Relaxed structures: ZnIn2Se4

In ZnIn2Se4, one Zn atom in 4 was replaced by Ga or Ag. All runs used one cell of 28 atoms, in which the atoms and the lattice relaxed.

ZnIn2Se4 (I41/amd), relaxed in r2SCAN:
{"group": "I4_1/amd", "origin": 2, "cell": {"a": 7.901, "c": 11.17}, "sites": [["In", "8d", 0, 0, 0.5], ["Se", "16h", 0, 0.0083, 0.2541], ["Zn", "4a", 0, 0.25, 0.875]]}

ZnIn2Se4 (I41/amd), relaxed in PBEsol:
{"group": "I4_1/amd", "origin": 2, "cell": {"a": 7.86, "c": 11.111}, "sites": [["In", "8d", 0, 0, 0.5], ["Se", "16h", 0, 0.0082, 0.254], ["Zn", "4a", 0, 0.25, 0.875]]}

ZnIn2Se4 (I41/amd), relaxed in r2SCAN+rVV10:
{"group": "I4_1/amd", "origin": 2, "cell": {"a": 7.863, "c": 11.117}, "sites": [["In", "8d", 0, 0, 0.5], ["Se", "16h", 0, 0.0079, 0.2539], ["Zn", "4a", 0, 0.25, 0.875]]}

Ga substituting for Zn in ZnIn2Se4 (I41/amd), 1 in 4, relaxed in r2SCAN:
{"group": "P-4m2", "cell": {"a": 7.93, "c": 11.194}, "sites": [["Ga", "1c", 0.5, 0.5, 0.5], ["In", "4j", 0, 0.2453, 0.3741], ["In", "4k", 0.2493, 0.5, 0.1224], ["Se", "4j", 0, 0.2435, 0.6206], ["Se", "4j", 0, 0.2585, 0.1291], ["Se", "4k", 0.2416, 0.5, 0.3723], ["Se", "4k", 0.2592, 0.5, 0.8775], ["Zn", "1a", 0, 0, 0], ["Zn", "2g", 0, 0.5, 0.751]]}

Ga substituting for Zn in ZnIn2Se4 (I41/amd), 1 in 4, relaxed in PBEsol:
{"group": "P-4m2", "cell": {"a": 7.888, "c": 11.134}, "sites": [["Ga", "1c", 0.5, 0.5, 0.5], ["In", "4j", 0, 0.2449, 0.374], ["In", "4k", 0.2491, 0.5, 0.1222], ["Se", "4j", 0, 0.244, 0.6205], ["Se", "4j", 0, 0.2582, 0.129], ["Se", "4k", 0.2411, 0.5, 0.3718], ["Se", "4k", 0.2591, 0.5, 0.8773], ["Zn", "1a", 0, 0, 0], ["Zn", "2g", 0, 0.5, 0.7512]]}

Ga substituting for Zn in ZnIn2Se4 (I41/amd), 1 in 4, relaxed in r2SCAN+rVV10:
{"group": "P-4m2", "cell": {"a": 7.892, "c": 11.136}, "sites": [["Ga", "1c", 0.5, 0.5, 0.5], ["In", "4j", 0, 0.2452, 0.3743], ["In", "4k", 0.2493, 0.5, 0.1224], ["Se", "4j", 0, 0.244, 0.6209], ["Se", "4j", 0, 0.258, 0.129], ["Se", "4k", 0.2422, 0.5, 0.3725], ["Se", "4k", 0.2588, 0.5, 0.8772], ["Zn", "1a", 0, 0, 0], ["Zn", "2g", 0, 0.5, 0.7511]]}

Ag substituting for Zn in ZnIn2Se4 (I41/amd), 1 in 4, relaxed in r2SCAN:
{"group": "P-4m2", "cell": {"a": 7.911, "c": 11.269}, "sites": [["Ag", "1c", 0.5, 0.5, 0.5], ["In", "4j", 0, 0.2481, 0.3706], ["In", "4k", 0.2466, 0.5, 0.1224], ["Se", "4j", 0, 0.2432, 0.6189], ["Se", "4j", 0, 0.2551, 0.1262], ["Se", "4k", 0.2347, 0.5, 0.3635], ["Se", "4k", 0.259, 0.5, 0.8789], ["Zn", "1a", 0, 0, 0], ["Zn", "2g", 0, 0.5, 0.7505]]}

Ag substituting for Zn in ZnIn2Se4 (I41/amd), 1 in 4, relaxed in PBEsol:
{"group": "P-4m2", "cell": {"a": 7.862, "c": 11.2}, "sites": [["Ag", "1c", 0.5, 0.5, 0.5], ["In", "4j", 0, 0.2488, 0.371], ["In", "4k", 0.247, 0.5, 0.123], ["Se", "4j", 0, 0.2434, 0.619], ["Se", "4j", 0, 0.2551, 0.1265], ["Se", "4k", 0.2364, 0.5, 0.3647], ["Se", "4k", 0.2586, 0.5, 0.8788], ["Zn", "1a", 0, 0, 0], ["Zn", "2g", 0, 0.5, 0.7502]]}

Ag substituting for Zn in ZnIn2Se4 (I41/amd), 1 in 4, relaxed in r2SCAN+rVV10:
{"group": "P-4m2", "cell": {"a": 7.867, "c": 11.227}, "sites": [["Ag", "1c", 0.5, 0.5, 0.5], ["In", "4j", 0, 0.2478, 0.3705], ["In", "4k", 0.2467, 0.5, 0.1225], ["Se", "4j", 0, 0.2441, 0.6188], ["Se", "4j", 0, 0.2546, 0.1263], ["Se", "4k", 0.2355, 0.5, 0.364], ["Se", "4k", 0.2584, 0.5, 0.8787], ["Zn", "1a", 0, 0, 0], ["Zn", "2g", 0, 0.5, 0.7505]]}
